Crystal record: ZrGeO4 (I41md)

This crystal was modelled from ZrPbO4 (I41md) by replacing Pb by Ge.

We optimised the atoms and lattice with plane-wave HSE06 in our DFT code, keeping the symmetry. We then ran G0W0@HSE06 (VASP) on the result. For comparison we relaxed it with r2SCAN (our DFT code).

Computing times, on virtual CPUs of a shared AMD EPYC server
Method | k-points | One run
HSE06 (our DFT code) | 5×5×5 | 80 s on 2 CPUs
r2SCAN (our DFT code) | 5×5×5 | 34 s on 1 CPU
r2SCAN+rVV10 (VASP) | 5×5×5 | not given
MS1 (VASP) | 5×5×5 | not given
M06-SX (VASP) | 3×3×3 | not given
G0W0@HSE06 (VASP) | 3×3×3 | not given
evGW0@r2SCAN (VASP) | 3×3×3 | not given
G0W0+BSE (VASP) | 5×5×5 | not given
One run is the wall time to compute the 12-atom cell from scratch, at fixed geometry with those k-points, plus any analysis of its bands, orbitals and charges, which differs between methods. The time of a method with +BSE in its name includes its semilocal bands and screening, but not the run whose gap it borrows.

A machine-learned potential finds that this structure, once disturbed, distorts and gains at least 7 meV per atom. The G0W0@HSE06 gap is rough, as its basis and k-mesh aren't fully converged.

The crystal is tetragonal (I41md). Its primitive cell in fractional coordinates:
a, b, c = 5.569, 5.569, 5.569 Å; α, β, γ = 107.87°, 107.87°, 112.71°
O 0.5334 0.2237 0.3097
O 0.9737 0.1641 0.1903
O 0.9141 0.2237 0.6903
O 0.9737 0.7834 0.8097
O 0.076 0.769 0.3069
O 0.519 0.7121 0.1931
O 0.4621 0.769 0.6931
O 0.519 0.326 0.8069
Zr 0.2475 0.2475 0
Zr 0.9975 0.4975 0.5
Ge 0.7526 0.7526 0
Ge 0.5026 0.0026 0.5

At 0 K, HSE06 finds no imaginary vibration at the zone centre, though PBEsol in our DFT code finds a vibration that is very soft or unstable.

Property | HSE06 | G0W0@HSE06 | r2SCAN
Band gap (eV) | 3.86 | 4.50 | 2.70
Formation energy (eV/atom) | −2.517 | n/a | −2.646
Volume per atom (Å³) | 11.05 | n/a | 11.12
Harmonic-mean electron mass (m_e) | n/a | n/a | 0.398

In HSE06 the gap is direct. The self-consistent evGW0@r2SCAN in the program VASP gives a band gap of 4.16 eV. Excitons were added by the Bethe-Salpeter equation (G0W0+BSE, in VASP), on r2SCAN bands moved rigidly to the gap of G0W0@HSE06. The equation's k-mesh and limited bands can put its refractive index 5% off, or 10% near the absorption edge. Too narrow a borrowed gap puts the excitons too low by as much, and an index too high. In G0W0+BSE, the mean refractive index at 589 nm is 2.08.

A sample of this composition has been made, with a cell that fits I41/amd (Hirano et al., 2002).